Relaxed structures: Co13Pd

One point defect at a time was put into Co13Pd: Co vacancy (site 1 of 13); Co vacancy (site 3 of 13); Co vacancy (site 7 of 13). The perfect cell has 42 atoms. Its lattice was held, and the atoms relaxed.

Co13Pd (Cm), spin-polarized, relaxed in PBEsol:
{"group": "Cm", "cell": {"a": 9.097, "b": 2.498, "c": 13.467, "beta": 100.81}, "sites": [["Co", "2a", 0.0115, 0, 0.2251], ["Co", "2a", 0.0523, 0.5, 0.6268], ["Co", "2a", 0.0842, 0.5, 0.0854], ["Co", "2a", 0.1264, 0, 0.482], ["Co", "2a", 0.1568, 0, 0.9455], ["Co", "2a", 0.2005, 0.5, 0.3412], ["Co", "2a", 0.2276, 0.5, 0.8069], ["Co", "2a", 0.2741, 0, 0.2008], ["Co", "2a", 0.3474, 0.5, 0.0605], ["Co", "2a", 0.3674, 0.5, 0.5039], ["Co", "2a", 0.4202, 0, 0.92], ["Co", "2a", 0.4393, 0, 0.3654], ["Co", "2a", 0.4974, 0.5, 0.7801], ["Pd", "2a", 0.2947, 0, 0.6565]]}

Co13Pd (Cm), spin-polarized, relaxed in r2SCAN:
{"group": "Cm", "cell": {"a": 9.2, "b": 2.519, "c": 13.53, "beta": 100.56}, "sites": [["Co", "2a", 0.0114, 0, 0.226], ["Co", "2a", 0.0524, 0.5, 0.6256], ["Co", "2a", 0.0831, 0.5, 0.0869], ["Co", "2a", 0.126, 0, 0.4814], ["Co", "2a", 0.1539, 0, 0.9473], ["Co", "2a", 0.2006, 0.5, 0.3397], ["Co", "2a", 0.2264, 0.5, 0.8087], ["Co", "2a", 0.274, 0, 0.1992], ["Co", "2a", 0.3481, 0.5, 0.0592], ["Co", "2a", 0.368, 0.5, 0.5035], ["Co", "2a", 0.4209, 0, 0.9192], ["Co", "2a", 0.4416, 0, 0.3658], ["Co", "2a", 0.499, 0.5, 0.7799], ["Pd", "2a", 0.2946, 0, 0.6575]]}

A neutral Co vacancy (site 1 of 13) in Co13Pd (Cm), 42-atom cell, spin-polarized, relaxed in PBEsol:
41
Lattice="4.5484 -3.7464 -0.0072 4.5484 3.7464 -0.0072 -2.5039 0 13.2322" pbc="T T T"
Co 3.008 -1.253 0.791
Co 7.556 0.004 0.784
Co 5.1 -2.498 1.107
Co 5.079 0.015 1.126
Co 5.079 2.483 1.126
Co 6.537 -1.263 2.599
Co 1.989 0.015 2.606
Co 6.56 1.249 2.652
Co 4.073 1.249 2.921
Co 4.086 -1.248 2.965
Co -0.462 -0.001 2.973
Co 0.966 -1.253 4.484
Co 5.515 0.005 4.476
Co 0.978 1.249 4.503
Co 3.085 -2.498 4.826
Co 3.08 0.002 4.813
Co 3.08 2.496 4.813
Co 4.496 -1.246 6.361
Co -0.053 -0.003 6.368
Co 4.489 1.249 6.364
Co 6.629 -0.003 6.646
Co 2.08 -1.245 6.653
Co 2.082 1.249 6.663
Co 3.454 -2.498 8.278
Co 3.456 0 8.291
Co 3.456 2.497 8.291
Pd 5.585 -1.248 8.683
Pd 1.037 -0.001 8.69
Pd 5.59 1.249 8.685
Co 2.575 -1.245 10.347
Co 7.124 -0.004 10.339
Co 2.572 1.249 10.32
Co 0.05 -1.246 10.683
Co 4.599 -0.002 10.675
Co 0.06 1.249 10.708
Co 1.498 -2.498 12.161
Co 1.526 -0.007 12.201
Co 1.526 2.505 12.201
Co 3.627 -1.269 12.544
Co 3.597 1.249 12.508
Co -0.922 0.021 12.551

A neutral Co vacancy (site 1 of 13) in Co13Pd (Cm), 42-atom cell, spin-polarized, relaxed in r2SCAN:
41
Lattice="4.6001 -3.7779 0.0055 4.6001 3.7779 0.0055 -2.4952 0 13.2977" pbc="T T T"
Co 3.061 -1.218 0.764
Co 7.661 -0.041 0.77
Co 5.13 -2.519 1.168
Co 5.091 0.032 1.16
Co 5.091 2.487 1.16
Co 6.628 -1.285 2.585
Co 2.028 0.026 2.579
Co 6.666 1.259 2.625
Co 4.161 -1.256 3.02
Co -0.439 -0.003 3.015
Co 4.106 1.259 2.983
Co 1.002 -1.271 4.484
Co 5.602 0.012 4.49
Co 1.012 1.259 4.507
Co 3.17 -2.519 4.868
Co 3.144 -0.004 4.853
Co 3.144 2.522 4.853
Co 4.566 -1.253 6.401
Co -0.034 -0.007 6.396
Co 4.554 1.259 6.398
Co 2.128 -1.255 6.691
Co 6.728 -0.004 6.697
Co 2.129 1.259 6.703
Co 3.506 -2.519 8.309
Co 3.514 0 8.326
Co 3.514 2.518 8.326
Pd 5.66 -1.26 8.766
Pd 1.06 0 8.76
Pd 5.664 1.259 8.761
Co 2.648 -1.255 10.401
Co 2.647 1.259 10.376
Co 2.648 3.774 10.401
Co 0.072 -1.259 10.781
Co 4.672 0 10.786
Co 0.064 1.259 10.803
Co 1.556 -2.519 12.213
Co 1.585 0.013 12.264
Co 1.585 2.505 12.264
Co 3.656 1.259 12.623
Co 3.688 -1.281 12.673
Co -0.913 0.022 12.667

A neutral Co vacancy (site 3 of 13) in Co13Pd (Cm), 42-atom cell, spin-polarized, relaxed in PBEsol:
41
Lattice="4.5484 -3.7464 -0.0072 4.5484 3.7464 -0.0072 -2.5039 0 13.2322" pbc="T T T"
Co 3.012 -1.253 0.829
Co 7.536 0 0.782
Co 3.012 1.253 0.829
Co 5.09 0 1.127
Co 5.119 -2.521 1.162
Co 5.119 2.521 1.162
Co 6.539 -1.245 2.64
Co 6.539 1.245 2.64
Co 4.07 -1.236 2.975
Co -0.458 0 2.967
Co 4.07 1.236 2.975
Co 0.971 -1.233 4.466
Co 5.539 0 4.51
Co 0.971 1.233 4.466
Co 3.078 -2.495 4.821
Co 3.068 0 4.78
Co 3.078 2.495 4.821
Co 4.49 -1.245 6.343
Co 4.49 1.245 6.343
Co -0.049 0 6.365
Co 2.076 -1.248 6.646
Co 6.631 0 6.65
Co 2.076 1.248 6.646
Co 3.454 -2.497 8.275
Co 3.452 0 8.277
Co 3.454 2.497 8.275
Pd 5.584 -1.249 8.67
Pd 1.035 0 8.682
Pd 5.584 1.249 8.67
Co 2.573 -1.248 10.32
Co 7.121 0 10.315
Co 2.573 1.248 10.32
Co 0.054 -1.25 10.681
Co 4.604 0 10.677
Co 0.054 1.25 10.681
Co 1.525 -2.492 12.202
Co 1.52 0 12.174
Co 1.525 2.492 12.202
Co 3.608 -1.251 12.51
Co -0.937 0 12.532
Co 3.608 1.251 12.51

A neutral Co vacancy (site 3 of 13) in Co13Pd (Cm), 42-atom cell, spin-polarized, relaxed in r2SCAN:
41
Lattice="4.6001 -3.7779 0.0055 4.6001 3.7779 0.0055 -2.4952 0 13.2977" pbc="T T T"
Co 3.057 -1.246 0.827
Co 7.624 0 0.793
Co 3.057 1.246 0.827
Co 5.18 -2.548 1.216
Co 5.15 0 1.182
Co 5.18 2.548 1.216
Co 6.631 -1.301 2.637
Co 6.631 1.301 2.637
Co 4.084 -1.232 3.003
Co -0.476 0 3.004
Co 4.084 1.232 3.003
Co 1.008 -1.231 4.458
Co 5.639 0 4.506
Co 1.008 1.231 4.458
Co 3.119 0 4.836
Co 3.164 -2.512 4.87
Co 3.164 2.512 4.87
Co 4.562 -1.249 6.38
Co -0.031 0 6.39
Co 4.562 1.249 6.38
Co 2.122 -1.267 6.683
Co 6.738 0 6.699
Co 2.122 1.267 6.683
Co 3.524 -2.517 8.316
Co 3.519 0 8.306
Co 3.524 2.517 8.316
Pd 5.671 -1.259 8.745
Pd 1.07 0 8.748
Pd 5.671 1.259 8.745
Co 2.645 -1.264 10.383
Co 7.242 0 10.388
Co 2.645 1.264 10.383
Co 0.071 -1.263 10.767
Co 4.664 0 10.765
Co 0.071 1.263 10.767
Co 1.584 0 12.237
Co 1.581 -2.52 12.264
Co 1.581 2.52 12.264
Co 3.645 -1.262 12.621
Co -0.95 0 12.615
Co 3.645 1.262 12.621

A neutral Co vacancy (site 7 of 13) in Co13Pd (Cm), 42-atom cell, spin-polarized, relaxed in PBEsol:
41
Lattice="4.5484 -3.7464 -0.0072 4.5484 3.7464 -0.0072 -2.5039 0 13.2322" pbc="T T T"
Co 3.01 -1.249 0.802
Co 7.556 -0.001 0.793
Co 3.008 1.25 0.8
Co 5.101 -2.498 1.125
Co 5.101 0.001 1.125
Co 5.101 2.498 1.127
Co 6.538 -1.249 2.65
Co 1.997 0.005 2.68
Co 6.546 1.244 2.673
Co 4.096 -1.249 2.99
Co -0.456 0 2.985
Co 4.093 1.249 2.978
Co 0.957 -1.249 4.506
Co 5.527 0.006 4.536
Co 0.979 1.243 4.543
Co 3.082 2.498 4.832
Co 3.101 -2.475 4.853
Co 3.101 -0.022 4.853
Co -0.048 0.003 6.377
Co 4.501 1.246 6.369
Co 2.115 -1.249 6.645
Co 6.636 0.002 6.653
Co 2.087 1.247 6.66
Co 3.447 -2.496 8.274
Co 3.447 -0.001 8.274
Co 3.443 2.498 8.297
Pd 5.552 -1.249 8.602
Pd 1.029 0.001 8.674
Pd 5.577 1.248 8.667
Co 2.563 -1.249 10.312
Co 7.11 -0.005 10.286
Co 2.562 1.254 10.294
Co 0.047 -1.249 10.671
Co 4.593 -0.003 10.653
Co 0.044 1.252 10.66
Co 1.516 -2.497 12.163
Co 1.516 0 12.163
Co 1.515 2.498 12.167
Co 3.605 -1.249 12.501
Co -0.942 0.001 12.5
Co 3.606 1.248 12.493

A neutral Co vacancy (site 7 of 13) in Co13Pd (Cm), 42-atom cell, spin-polarized, relaxed in r2SCAN:
41
Lattice="4.6001 -3.7779 0.0055 4.6001 3.7779 0.0055 -2.4952 0 13.2977" pbc="T T T"
Co 3.049 -1.259 0.802
Co 7.656 0.004 0.807
Co 3.056 1.255 0.802
Co 5.15 -2.52 1.166
Co 5.15 0.001 1.166
Co 5.149 2.519 1.162
Co 6.641 -1.259 2.668
Co 2.042 0.002 2.689
Co 6.642 1.257 2.695
Co 4.133 -1.259 3.014
Co -0.462 -0.001 3.012
Co 4.138 1.261 3.017
Co 0.976 -1.259 4.517
Co 5.61 -0.002 4.557
Co 1.01 1.261 4.551
Co 3.18 -2.494 4.903
Co 3.18 -0.024 4.903
Co 3.158 2.519 4.884
Co -0.03 0.029 6.402
Co 4.571 1.23 6.408
Co 2.137 -1.259 6.667
Co 6.686 0.013 6.681
Co 2.086 1.247 6.675
Co 3.521 -2.51 8.298
Co 3.521 -0.009 8.298
Co 3.538 2.519 8.356
Pd 5.649 -1.259 8.673
Pd 1.078 0.002 8.744
Pd 5.678 1.258 8.75
Co 2.658 -1.259 10.379
Co 7.227 -0.012 10.368
Co 2.627 1.271 10.363
Co 0.046 -1.259 10.75
Co 4.662 -0.001 10.738
Co 0.062 1.26 10.732
Co 1.577 -2.521 12.229
Co 1.577 0.002 12.229
Co 1.571 2.519 12.237
Co 3.649 -1.259 12.604
Co -0.954 0.002 12.584
Co 3.646 1.257 12.589
